Relaxed structures: AuInSn

In AuInSn, every Au atom was replaced by Cu, Pd or Ag. Each began in the structure of AuInSn, and the atoms and the lattice relaxed within its symmetry.

AuInSn (P63mc), relaxed in AM05 (VASP):
{"group": "P6_3mc", "cell": {"a": 4.511, "c": 8.077}, "sites": [["Au", "2b", "1/3", "2/3", 0.0016], ["In", "2a", 0, 0, 0.1359], ["Sn", "2b", "1/3", "2/3", 0.3627]]}

AuInSn (P63mc), relaxed in r2SCAN+rVV10 (VASP):
{"group": "P6_3mc", "cell": {"a": 4.504, "c": 8.15}, "sites": [["Au", "2b", "1/3", "2/3", 0.0019], ["In", "2a", 0, 0, 0.1366], ["Sn", "2b", "1/3", "2/3", 0.3617]]}

AuInSn (P63mc), relaxed in LDA (SIESTA):
{"group": "P6_3mc", "cell": {"a": 4.471, "c": 8.086}, "sites": [["Au", "2b", "1/3", "2/3", 0.9986], ["In", "2a", 0, 0, 0.1408], ["Sn", "2b", "1/3", "2/3", 0.3608]]}

CuInSn (P63mc), relaxed in PBEsol (our DFT code):
{"group": "P6_3mc", "cell": {"a": 4.342, "c": 7.757}, "sites": [["Cu", "2b", "1/3", "2/3", 0.0097], ["In", "2a", 0, 0, 0.1241], ["Sn", "2b", "1/3", "2/3", 0.3664]]}

CuInSn (P63mc), relaxed in AM05 (VASP):
{"group": "P6_3mc", "cell": {"a": 4.347, "c": 7.736}, "sites": [["Cu", "2b", "1/3", "2/3", 0.0089], ["In", "2a", 0, 0, 0.1247], ["Sn", "2b", "1/3", "2/3", 0.3666]]}

CuInSn (P63mc), relaxed in r2SCAN+rVV10 (VASP):
{"group": "P6_3mc", "cell": {"a": 4.356, "c": 7.768}, "sites": [["Cu", "2b", "1/3", "2/3", 0.0119], ["In", "2a", 0, 0, 0.1218], ["Sn", "2b", "1/3", "2/3", 0.3665]]}

CuInSn (P63mc), relaxed in LDA (SIESTA):
{"group": "P6_3mc", "cell": {"a": 4.292, "c": 7.751}, "sites": [["Cu", "2b", "1/3", "2/3", 0.0064], ["In", "2a", 0, 0, 0.1283], ["Sn", "2b", "1/3", "2/3", 0.3654]]}

PdInSn (P63mc), relaxed in PBEsol (our DFT code):
{"group": "P6_3mc", "cell": {"a": 4.377, "c": 7.898}, "sites": [["In", "2a", 0, 0, 0.1299], ["Pd", "2b", "1/3", "2/3", 0.0078], ["Sn", "2b", "1/3", "2/3", 0.3625]]}

PdInSn (P63mc), relaxed in AM05 (VASP):
{"group": "P6_3mc", "cell": {"a": 4.387, "c": 7.854}, "sites": [["In", "2a", 0, 0, 0.1296], ["Pd", "2b", "1/3", "2/3", 0.0074], ["Sn", "2b", "1/3", "2/3", 0.3633]]}

PdInSn (P63mc), relaxed in r2SCAN+rVV10 (VASP):
{"group": "P6_3mc", "cell": {"a": 4.385, "c": 7.926}, "sites": [["In", "2a", 0, 0, 0.1298], ["Pd", "2b", "1/3", "2/3", 0.0083], ["Sn", "2b", "1/3", "2/3", 0.3621]]}

PdInSn (P63mc), relaxed in LDA (SIESTA):
{"group": "P6_3mc", "cell": {"a": 4.346, "c": 7.874}, "sites": [["In", "2a", 0, 0, 0.1329], ["Pd", "2b", "1/3", "2/3", 0.0063], ["Sn", "2b", "1/3", "2/3", 0.361]]}

AgInSn (P63mc), relaxed in PBEsol (our DFT code):
{"group": "P6_3mc", "cell": {"a": 4.537, "c": 7.99}, "sites": [["Ag", "2b", "1/3", "2/3", 0.997], ["In", "2a", 0, 0, 0.1427], ["Sn", "2b", "1/3", "2/3", 0.3605]]}

AgInSn (P63mc), relaxed in AM05 (VASP):
{"group": "P6_3mc", "cell": {"a": 4.545, "c": 7.966}, "sites": [["Ag", "2b", "1/3", "2/3", 0.9963], ["In", "2a", 0, 0, 0.143], ["Sn", "2b", "1/3", "2/3", 0.3609]]}

AgInSn (P63mc), relaxed in r2SCAN+rVV10 (VASP):
{"group": "P6_3mc", "cell": {"a": 4.544, "c": 8.041}, "sites": [["Ag", "2b", "1/3", "2/3", 0.9967], ["In", "2a", 0, 0, 0.1446], ["Sn", "2b", "1/3", "2/3", 0.3589]]}

AgInSn (P63mc), relaxed in LDA (SIESTA):
{"group": "P6_3mc", "cell": {"a": 4.494, "c": 7.969}, "sites": [["Ag", "2b", "1/3", "2/3", 0.9956], ["In", "2a", 0, 0, 0.1456], ["Sn", "2b", "1/3", "2/3", 0.359]]}

CuInSn (P63mc), held on the lattice of AuInSn, relaxed in r2SCAN (our DFT code):
{"group": "P6_3mc", "cell": {"a": 4.523, "c": 8.23}, "sites": [["Cu", "2b", "1/3", "2/3", 0.028], ["In", "2a", 0, 0, 0.1024], ["Sn", "2b", "1/3", "2/3", 0.3698]]}

CuInSn (P63mc), held on the lattice of AuInSn, relaxed in PBEsol (our DFT code):
{"group": "P6_3mc", "cell": {"a": 4.505, "c": 8.105}, "sites": [["Cu", "2b", "1/3", "2/3", 0.0219], ["In", "2a", 0, 0, 0.1099], ["Sn", "2b", "1/3", "2/3", 0.3683]]}

CuInSn (P63mc), held on the lattice of AuInSn, relaxed in AM05 (VASP):
{"group": "P6_3mc", "cell": {"a": 4.511, "c": 8.077}, "sites": [["Cu", "2b", "1/3", "2/3", 0.0209], ["In", "2a", 0, 0, 0.1107], ["Sn", "2b", "1/3", "2/3", 0.3686]]}

CuInSn (P63mc), held on the lattice of AuInSn, relaxed in r2SCAN+rVV10 (VASP):
{"group": "P6_3mc", "cell": {"a": 4.504, "c": 8.15}, "sites": [["Cu", "2b", "1/3", "2/3", 0.0246], ["In", "2a", 0, 0, 0.1069], ["Sn", "2b", "1/3", "2/3", 0.3688]]}

CuInSn (P63mc), held on the lattice of AuInSn, relaxed in LDA (SIESTA):
{"group": "P6_3mc", "cell": {"a": 4.472, "c": 8.086}, "sites": [["Cu", "2b", "1/3", "2/3", 0.0183], ["In", "2a", 0, 0, 0.1139], ["Sn", "2b", "1/3", "2/3", 0.368]]}
